Relaxed structures: W2S3Se

One point defect at a time was put into W2S3Se: W-on-S antisite (site 1 of 3); W-on-Se antisite; W vacancy (next to 6 S). The perfect cell has 24 atoms. Its lattice was held, and the atoms relaxed.

W2S3Se (P3m1), relaxed in rev-vdW-DF2 (VASP):
{"group": "P3m1", "cell": {"a": 3.202, "c": 12.574}, "sites": [["S", "1a", 0, 0, 0.1227], ["S", "1a", 0, 0, 0.3719], ["S", "1c", "2/3", "1/3", 0.8811], ["Se", "1c", "2/3", "1/3", 0.6195], ["W", "1a", 0, 0, 0.7574], ["W", "1c", "2/3", "1/3", 0.2474]]}

A neutral W-on-S antisite (site 1 of 3) in W2S3Se (P3m1), 24-atom cell, spin-polarized, relaxed in rev-vdW-DF2 (VASP):
{"group": "P3m1", "cell": {"a": 6.404, "c": 12.574}, "sites": [["S", "1a", 0, 0, 0.3671], ["S", "1b", "1/3", "2/3", 0.8893], ["S", "3d", 0.0008, 0.5004, 0.3668], ["S", "3d", 0.0056, 0.5028, 0.1171], ["S", "3d", 0.3298, 0.1649, 0.8899], ["Se", "1b", "1/3", "2/3", 0.627], ["Se", "3d", 0.3346, 0.1673, 0.6268], ["W", "1a", 0, 0, 0.0863], ["W", "1a", 0, 0, 0.7639], ["W", "1b", "1/3", "2/3", 0.2432], ["W", "3d", 0.0009, 0.5004, 0.766], ["W", "3d", 0.3269, 0.1635, 0.2412]]}

A neutral W-on-Se antisite in W2S3Se (P3m1), 24-atom cell, spin-polarized, relaxed in rev-vdW-DF2 (VASP):
{"group": "P3m1", "cell": {"a": 6.404, "c": 12.574}, "sites": [["S", "1a", 0, 0, 0.8825], ["S", "1c", "2/3", "1/3", 0.1263], ["S", "1c", "2/3", "1/3", 0.3759], ["S", "3d", 0.1649, 0.3298, 0.3758], ["S", "3d", 0.1674, 0.3348, 0.126], ["S", "3d", 0.5009, 0.0018, 0.8788], ["Se", "3d", 0.5019, 0.0038, 0.6152], ["W", "1a", 0, 0, 0.2493], ["W", "1a", 0, 0, 0.6027], ["W", "1c", "2/3", "1/3", 0.7557], ["W", "3d", 0.1622, 0.3244, 0.7553], ["W", "3d", 0.5002, 0.0004, 0.2515]]}

A neutral W vacancy (next to 6 S) in W2S3Se (P3m1), 24-atom cell, relaxed in rev-vdW-DF2 (VASP):
{"group": "P3m1", "cell": {"a": 6.404, "c": 12.574}, "sites": [["S", "1a", 0, 0, 0.8809], ["S", "1c", "2/3", "1/3", 0.1267], ["S", "1c", "2/3", "1/3", 0.3672], ["S", "3d", 0, 0.5, 0.8811], ["S", "3d", 0.1687, 0.3374, 0.1233], ["S", "3d", 0.1694, 0.3389, 0.3721], ["Se", "1a", 0, 0, 0.6194], ["Se", "3d", 0.5001, 0.0001, 0.6193], ["W", "1c", "2/3", "1/3", 0.7575], ["W", "3d", 0.0155, 0.5078, 0.247], ["W", "3d", 0.1667, 0.3334, 0.7574]]}
